Relaxed structures: MgZn3O4

In MgZn3O4, every O atom was replaced by S or Se. Each began in the structure of MgZn3O4, and the atoms and the lattice relaxed within its symmetry.

MgZn3S4 (R3m), relaxed in PBEsol (VASP):
{"group": "R3m", "cell": {"a": 3.835, "c": 37.742}, "sites": [["Mg", "3a", 0, 0, 0.2502], ["S", "3a", 0, 0, 0.0635], ["S", "3a", 0, 0, 0.3151], ["S", "3a", 0, 0, 0.5596], ["S", "3a", 0, 0, 0.8115], ["Zn", "3a", 0, 0, 0.002], ["Zn", "3a", 0, 0, 0.4981], ["Zn", "3a", 0, 0, 0.75]]}
